Relaxed structures: BiTe

In BiTe, every Bi atom was replaced by Sn, Sb or Pb. Each began in the structure of BiTe, and the atoms and the lattice relaxed within its symmetry.

SbTe (Fm-3m), unstable to distortion according to a learned potential, relaxed in PBEsol (GPAW):
{"group": "Fm-3m", "cell": {"a": 6.218}, "sites": [["Sb", "4a", 0, 0, 0], ["Te", "4b", 0, 0, 0.5]]}

SnTe (Fm-3m), held on the lattice of BiTe, relaxed in PBEsol (GPAW):
{"group": "Fm-3m", "cell": {"a": 6.391}, "sites": [["Sn", "4a", 0, 0, 0], ["Te", "4b", 0, 0, 0.5]]}
